Relaxed structures: Y2Pt4NiGa3

In Y2Pt4NiGa3, one Ga atom in 9 (8-fold site) was replaced by Al, Si or Cd. All runs used one cell of 30 atoms, in which the atoms and the lattice relaxed.

Y2Pt4NiGa3 (C222), relaxed in r2SCAN:
{"group": "C222", "cell": {"a": 5.697, "b": 5.71, "c": 10.94}, "sites": [["Ga", "2b", 0, 0.5, 0], ["Ga", "4k", 0.25, 0.25, 0.6361], ["Ni", "2a", 0, 0, 0], ["Pt", "2c", 0, 0.5, 0.5], ["Pt", "2d", 0, 0, 0.5], ["Pt", "4k", 0.25, 0.25, 0.8597], ["Y", "4k", 0.25, 0.25, 0.2427]]}

Y2Pt4NiGa3 (C222), relaxed in PBEsol:
{"group": "C222", "cell": {"a": 5.644, "b": 5.656, "c": 10.956}, "sites": [["Ga", "2b", 0, 0.5, 0], ["Ga", "4k", 0.25, 0.25, 0.6369], ["Ni", "2a", 0, 0, 0], ["Pt", "2c", 0, 0.5, 0.5], ["Pt", "2d", 0, 0, 0.5], ["Pt", "4k", 0.25, 0.25, 0.859], ["Y", "4k", 0.25, 0.25, 0.2421]]}

Al substituting for Ga (8-fold site) in Y2Pt4NiGa3 (C222), 1 in 9, relaxed in r2SCAN:
{"group": "C222", "cell": {"a": 5.695, "b": 17.122, "c": 10.942}, "sites": [["Al", "2b", 0, 0.5, 0], ["Ga", "4g", 0, 0.1652, 0], ["Ga", "4k", 0.25, 0.25, 0.3629], ["Ga", "8l", 0.2498, 0.4164, 0.6357], ["Ni", "2a", 0, 0, 0], ["Ni", "4g", 0, 0.3351, 0], ["Pt", "2c", 0, 0.5, 0.5], ["Pt", "2d", 0, 0, 0.5], ["Pt", "4h", 0, 0.1669, 0.5], ["Pt", "4h", 0, 0.333, 0.5], ["Pt", "4k", 0.25, 0.25, 0.1387], ["Pt", "8l", 0.2478, 0.418, 0.8596], ["Y", "4k", 0.25, 0.25, 0.7586], ["Y", "8l", 0.2494, 0.4165, 0.2447]]}

Al substituting for Ga (8-fold site) in Y2Pt4NiGa3 (C222), 1 in 9, relaxed in PBEsol:
{"group": "C222", "cell": {"a": 5.64, "b": 16.959, "c": 10.964}, "sites": [["Al", "2b", 0, 0.5, 0], ["Ga", "4g", 0, 0.1649, 0], ["Ga", "4k", 0.25, 0.25, 0.362], ["Ga", "8l", 0.2498, 0.4164, 0.6364], ["Ni", "2a", 0, 0, 0], ["Ni", "4g", 0, 0.3352, 0], ["Pt", "2c", 0, 0.5, 0.5], ["Pt", "2d", 0, 0, 0.5], ["Pt", "4h", 0, 0.167, 0.5], ["Pt", "4h", 0, 0.3329, 0.5], ["Pt", "4k", 0.25, 0.25, 0.1393], ["Pt", "8l", 0.2482, 0.418, 0.8586], ["Y", "4k", 0.25, 0.25, 0.7596], ["Y", "8l", 0.2494, 0.4164, 0.2445]]}

Si substituting for Ga (8-fold site) in Y2Pt4NiGa3 (C222), 1 in 9, relaxed in r2SCAN:
{"group": "C222", "cell": {"a": 5.728, "b": 17.222, "c": 10.776}, "sites": [["Ga", "4g", 0, 0.1685, 0], ["Ga", "4k", 0.25, 0.25, 0.3681], ["Ga", "8l", 0.2499, 0.0824, 0.6397], ["Ni", "2a", 0, 0, 0], ["Ni", "4g", 0, 0.3273, 0], ["Pt", "2c", 0, 0.5, 0.5], ["Pt", "2d", 0, 0, 0.5], ["Pt", "4h", 0, 0.1651, 0.5], ["Pt", "4h", 0, 0.335, 0.5], ["Pt", "4k", 0.25, 0.25, 0.1439], ["Pt", "8l", 0.2381, 0.418, 0.8682], ["Si", "2b", 0, 0.5, 0], ["Y", "4k", 0.25, 0.25, 0.7543], ["Y", "8l", 0.2478, 0.0834, 0.2389]]}

Si substituting for Ga (8-fold site) in Y2Pt4NiGa3 (C222), 1 in 9, relaxed in PBEsol:
{"group": "C222", "cell": {"a": 5.673, "b": 17.055, "c": 10.803}, "sites": [["Ga", "4g", 0, 0.1677, 0], ["Ga", "4k", 0.25, 0.25, 0.3665], ["Ga", "8l", 0.2498, 0.4174, 0.64], ["Ni", "2a", 0, 0, 0], ["Ni", "4g", 0, 0.328, 0], ["Pt", "2c", 0, 0.5, 0.5], ["Pt", "2d", 0, 0, 0.5], ["Pt", "4h", 0, 0.1654, 0.5], ["Pt", "4h", 0, 0.3347, 0.5], ["Pt", "4k", 0.25, 0.25, 0.1437], ["Pt", "8l", 0.2375, 0.4183, 0.8666], ["Si", "2b", 0, 0.5, 0], ["Y", "4k", 0.25, 0.25, 0.7559], ["Y", "8l", 0.2468, 0.0835, 0.2391]]}

Cd substituting for Ga (8-fold site) in Y2Pt4NiGa3 (C222), 1 in 9, relaxed in r2SCAN:
{"group": "C222", "cell": {"a": 5.674, "b": 17.069, "c": 11.13}, "sites": [["Cd", "2b", 0, 0.5, 0], ["Ga", "4g", 0, 0.1678, 0], ["Ga", "4k", 0.25, 0.25, 0.3636], ["Ga", "8l", 0.25, 0.4166, 0.6335], ["Ni", "2a", 0, 0, 0], ["Ni", "4g", 0, 0.3337, 0], ["Pt", "2c", 0, 0.5, 0.5], ["Pt", "2d", 0, 0, 0.5], ["Pt", "4h", 0, 0.1672, 0.5], ["Pt", "4h", 0, 0.3327, 0.5], ["Pt", "4k", 0.25, 0.25, 0.1423], ["Pt", "8l", 0.2351, 0.088, 0.8521], ["Y", "4k", 0.25, 0.25, 0.7551], ["Y", "8l", 0.2483, 0.4168, 0.2461]]}

Cd substituting for Ga (8-fold site) in Y2Pt4NiGa3 (C222), 1 in 9, relaxed in PBEsol:
{"group": "C222", "cell": {"a": 5.621, "b": 16.905, "c": 11.14}, "sites": [["Cd", "2b", 0, 0.5, 0], ["Ga", "4g", 0, 0.1685, 0], ["Ga", "4k", 0.25, 0.25, 0.3633], ["Ga", "8l", 0.2498, 0.0832, 0.6348], ["Ni", "2a", 0, 0, 0], ["Ni", "4g", 0, 0.3334, 0], ["Pt", "2c", 0, 0.5, 0.5], ["Pt", "2d", 0, 0, 0.5], ["Pt", "4h", 0, 0.167, 0.5], ["Pt", "4h", 0, 0.3329, 0.5], ["Pt", "4k", 0.25, 0.25, 0.1436], ["Pt", "8l", 0.2351, 0.0881, 0.8522], ["Y", "4k", 0.25, 0.25, 0.7544], ["Y", "8l", 0.2475, 0.4169, 0.2446]]}
